Relaxed structures: FeB

Films of FeB with (001) faces were cut to different thicknesses. Each has the bulk's composition, and bare surfaces. The in-plane lattice was held at the bulk's, and all atoms relaxed.

The (001) surface of FeB (Pnma), 4.0 Å film, spin-polarized, relaxed in PBEsol (GPAW):
8
Lattice="5.3476 0 0 0 2.943 0 0 0 15.94" pbc="T T F"
B 2.95 0.736 6.54
Fe 4.412 2.207 6.599
B 2.345 2.207 7.074
Fe 0.989 0.736 7.445
Fe 3.663 0.736 8.495
B 5.018 2.207 8.866
Fe 1.738 2.207 9.341
B 0.276 0.736 9.4

The (001) surface of FeB (Pnma), 5.9 Å film, spin-polarized, relaxed in PBEsol (GPAW):
12
Lattice="5.3476 0 0 0 2.943 0 0 0 17.919" pbc="T T F"
B 2.894 0.736 6.51
Fe 4.338 2.207 6.577
B 2.348 2.207 7.104
Fe 0.958 0.736 7.446
Fe 3.603 0.736 8.502
B 5.149 2.207 8.498
B 0.199 0.736 9.421
Fe 1.745 2.207 9.417
Fe 4.389 2.207 10.473
B 2.999 0.736 10.815
Fe 1.01 0.736 11.342
B 2.453 2.207 11.409

The (001) surface of FeB (Pnma), 7.9 Å film, spin-polarized, relaxed in PBEsol (GPAW):
16
Lattice="5.3476 0 0 0 2.943 0 0 0 19.8979" pbc="T T F"
B 2.917 0.736 6.479
Fe 4.358 2.207 6.566
B 2.368 2.207 7.071
Fe 0.992 0.736 7.435
Fe 3.632 0.736 8.477
B 5.175 2.207 8.472
B 0.204 0.736 9.407
Fe 1.745 2.207 9.43
B 2.878 0.736 10.491
Fe 4.419 2.207 10.468
Fe 0.958 0.736 11.421
B 2.501 2.207 11.426
Fe 3.665 0.736 12.463
B 5.042 2.207 12.827
Fe 1.684 2.207 13.332
B 0.243 0.736 13.419
